LuCu5 (P6/mmm)

This crystal was modelled from LuNi5 (P6/mmm) by replacing Ni by Cu.

r2SCAN: meta-GGA DFT (VASP), gave the structure
PET-OMat-S: machine-learned potential, relaxed for itself

Computing times, on virtual CPUs of a shared Intel Xeon server
Method | k-points | One run
r2SCAN (VASP) | 10×10×10 | 3 min on 8 CPUs
PET-OMat-S | n/a | under 1 s on 1 CPU
One run is the wall time to compute the 6-atom cell from scratch, at fixed geometry with those k-points, plus any analysis of its bands, orbitals and charges, which differs between methods.

The density of states is a broadened average over interpolated bands, and can be 20% or more from the value at the Fermi level itself.

Method | Formation energy (eV/atom) | Volume per atom (Å³) | Bulk modulus (GPa) | Density of states at E_F (states/eV per atom)
r2SCAN | −0.184 | 14.20 | n/a | 0.48
PET-OMat-S | −0.189 | 14.49 | 115 | n/a

It has no band gap in r2SCAN, and the states at the Fermi level are mainly Cu d and Cu p.

A sample of this composition has been made, with a cell that fits F-43m (quoted by Djenane et al., 2018).

At 0 K, PET-OMat-S finds no imaginary vibration in a supercell of 48 atoms.

Hexagonal, P6/mmm (No. 191), with a = 4.943 Å, c = 4.026 Å
Cu 3g (0, 1/2, 1/2), 2c (1/3, 2/3, 0)
Lu 1a (0, 0, 0)